Cubic Dy6Ni13Zn4 from first principles

The starting structure is that of Y6Pt13Al4 (Im-3m), with Y replaced by Dy, Pt replaced by Ni, and Al replaced by Zn.

VASP relaxed the atoms and the lattice in PBE, with PBE PAW potentials (Ni_pv, Zn, Dy_3), a 520 eV cutoff, Gaussian smearing of 0.1 eV and 4×4×4 k-points along the computed cell's own vectors. The spins are collinear and spin–orbit coupling is left out, so no moment has an orbital part. An atom's moment is the part within a sphere round it, so the atoms' moments needn't add up to the cell's.

Computing times, on virtual CPUs of a shared Intel Xeon server
Method | k-points | Work | Runs | Total CPU time
PBE (VASP) | 4×4×4 | 1 cell of 23 atoms, relaxed | 4 | 4.2 h
A total includes any relaxation, mostly from another method's geometry, and further runs for band edges, spin states, other properties or references, whose cells and meshes can differ.

The 4f electrons of Dy are frozen in the core, as in Dy³⁺, so no computed moment includes theirs. By Hund's rules the free ion has 10 μB, from spin and orbit together, and a crystal's field can lower that. The PBE formation energy is against the pure elements, each relaxed by the same method, and has no fitted corrections. In a test on known compounds, such values lay typically 0.05 eV per atom from measured enthalpies, and over 0.18 in one case of ten. It doesn't show whether the crystal is stable against other compounds.

The crystal is cubic, Im-3m (No. 229), with a = 8.933 Å. These and the sites are of the conventional cell, and the computed one has 23 atoms.

Element | Site | Position | Spin moment in PBE, without the 4f electrons of Dy (μB)
Ni | 24h | 0, 0.3375, 0.3375 | 0.00
Ni | 2a | 0, 0, 0 | 0.00
Zn | 8c | 1/4, 1/4, 1/4 | 0.00
Dy | 12e | 0, 0, 0.2988 | 0.00

Property | Method and value
Net spin moment of the 23-atom cell, without the 4f electrons of Dy | PBE gives 0.00 μB
Formation energy | PBE gives −0.464 eV/atom
Volume | PBE gives 15.50 Å³ per atom

In PBE the state given has no atom with a moment of 0.1 μB or more, and no gap or one of under 0.1 eV. Its spins started with sizes of 1.5 μB on Ni. The crystal was first relaxed from a start with parallel spins, and two other patterns of signs were then tried at that geometry. Both ended with much the same moments as the first. An order that wasn't tried may lie lower. The relaxation kept the symmetry of the atoms and their starting spins. Any distortions of under 0.02 Å were then averaged out.